Relaxed structures: Sc3TiN4

The amount of Cd in Sc3TiN4 was varied, by putting it in place of one Sc atom in cells of 32 and 16 atoms. In each cell the atoms and the lattice relaxed.

Sc3TiN4 (Pm-3m), relaxed in r2SCAN (VASP):
{"group": "Pm-3m", "cell": {"a": 4.434}, "sites": [["N", "1b", 0.5, 0.5, 0.5], ["N", "3d", 0, 0, 0.5], ["Sc", "3c", 0, 0.5, 0.5], ["Ti", "1a", 0, 0, 0]]}

Cd substituting for Sc in Sc3TiN4 (Pm-3m), 8.33% Cd, relaxed in r2SCAN (VASP):
{"group": "I4/mmm", "cell": {"a": 8.909, "c": 8.897}, "sites": [["Cd", "2b", 0, 0, 0.5], ["N", "4d", 0, 0.5, 0.25], ["N", "4e", 0, 0, 0.2393], ["N", "8f", 0.25, 0.25, 0.25], ["N", "8i", 0, 0.25, 0], ["N", "8j", 0, 0.2606, 0.5], ["Sc", "2a", 0, 0, 0], ["Sc", "4c", 0, 0.5, 0], ["Sc", "16n", 0, 0.2493, 0.2521], ["Ti", "8h", 0.2481, 0.2481, 0]]}

Cd substituting for Sc in Sc3TiN4 (Pm-3m), 8.33% Cd, relaxed in PBEsol (VASP):
{"group": "I4/mmm", "cell": {"a": 8.838, "c": 8.822}, "sites": [["Cd", "2b", 0, 0, 0.5], ["N", "4d", 0, 0.5, 0.25], ["N", "4e", 0, 0, 0.2391], ["N", "8f", 0.25, 0.25, 0.25], ["N", "8i", 0, 0.25, 0], ["N", "8j", 0, 0.2609, 0.5], ["Sc", "2a", 0, 0, 0], ["Sc", "4c", 0, 0.5, 0], ["Sc", "16n", 0, 0.2493, 0.2521], ["Ti", "8h", 0.2479, 0.2479, 0]]}

Cd substituting for Sc in Sc3TiN4 (Pm-3m), 16.7% Cd, relaxed in r2SCAN (VASP):
16
Lattice="4.4567 4.5059 -0.0024 0 -4.5035 -4.5035 -4.4567 0.0024 -4.5059" pbc="T T T"
Ti -0.012 -0.132 -8.858
N -0.012 -0.078 -6.876
Sc -2.225 -4.498 -6.749
N -2.168 -2.261 -6.73
Sc -0.012 -2.259 -6.732
Cd -0.012 2.238 -6.725
N -0.012 -2.082 -4.583
Sc -2.225 -2.242 -4.493
Sc 2.201 -2.242 -4.493
N -2.257 -0.004 -4.483
N 2.233 -0.004 -4.483
Ti -0.012 -0.082 -4.406
N -0.012 2.389 -4.409
N -0.012 0.096 -2.405
Sc 2.201 0.005 -2.245
N 2.145 2.243 -2.226

Cd substituting for Sc in Sc3TiN4 (Pm-3m), 16.7% Cd, relaxed in PBEsol (VASP):
16
Lattice="4.4189 4.4673 -0.0011 0 -4.4662 -4.4662 -4.4189 0.0011 -4.4673" pbc="T T T"
Ti -0.012 -0.122 -8.794
N -0.012 -0.082 -6.808
N -2.148 -2.242 -6.674
Sc -0.012 -2.241 -6.675
Sc 2.214 0.004 -6.693
Cd -0.012 2.217 -6.666
Sc 2.182 -2.224 -4.453
N -0.012 -2.075 -4.544
Sc 2.214 2.243 -4.454
Ti -0.012 -0.069 -4.381
N -2.235 -0.005 -4.445
N 2.212 -0.005 -4.445
N -0.012 2.358 -4.368
N -0.012 0.095 -2.375
Sc 2.182 0.003 -2.226
N 2.124 2.224 -2.207
